Computed properties of VNbCP (R3m)

VNbCP was derived from VNbCN (R3m; itself made from NbN by substitution) by replacing N by P.

How was it computed?
PBE: plane-wave DFT (VASP), gave the structure
PET-OMAD-S: machine-learned potential, relaxed for itself

Computing times, on virtual CPUs of a shared server
Method | k-points | One run
PBE (VASP) | 14×14×14 | 3.3 min on 1 CPU
r2SCAN (VASP) | 14×14×14 | 4.6 min on 2 CPUs
PET-OMAD-S | n/a | under 1 s on 1 CPU
One run is the wall time to compute the 4-atom cell from scratch, at fixed geometry with those k-points, plus any analysis of its bands, orbitals and charges, which differs between methods.

The density of states is a broadened average over interpolated bands, and can be 20% or more from the value at the Fermi level itself. The formation energy's elemental references include diamond-cubic C and orthorhombic P. The Fermi velocity is from interpolated bands, which at times puts it 10 to 20% too low.

Where are the atoms?
The crystal is trigonal, R3m (No. 160, hexagonal axes), with a = 3.182 Å, c = 17.270 Å. Its sites are C 3a (0, 0, 0.4943); P 3a (0, 0, 0.0050); V 3a (0, 0, 0.7701); Nb 3a (0, 0, 0.2306).

What does the calculation predict?
Formation energy (eV/atom): PBE gives −0.615
Volume per atom (Å³): PBE gives 12.62, PET-OMAD-S gives 12.25
Bulk modulus (GPa): PET-OMAD-S gives 212
Density of states at E_F (states/eV per atom): PBE gives 0.60
Highest phonon at Γ (cm⁻¹): PBE gives 618, PET-OMAD-S gives 659
Mean Fermi velocity (10⁵ m/s): PBE gives 3.4

It has no band gap in PBE, and the states at the Fermi level are mainly V d and Nb d.

What is known of its stability?
At 0 K, PBE finds no imaginary vibration at the zone centre.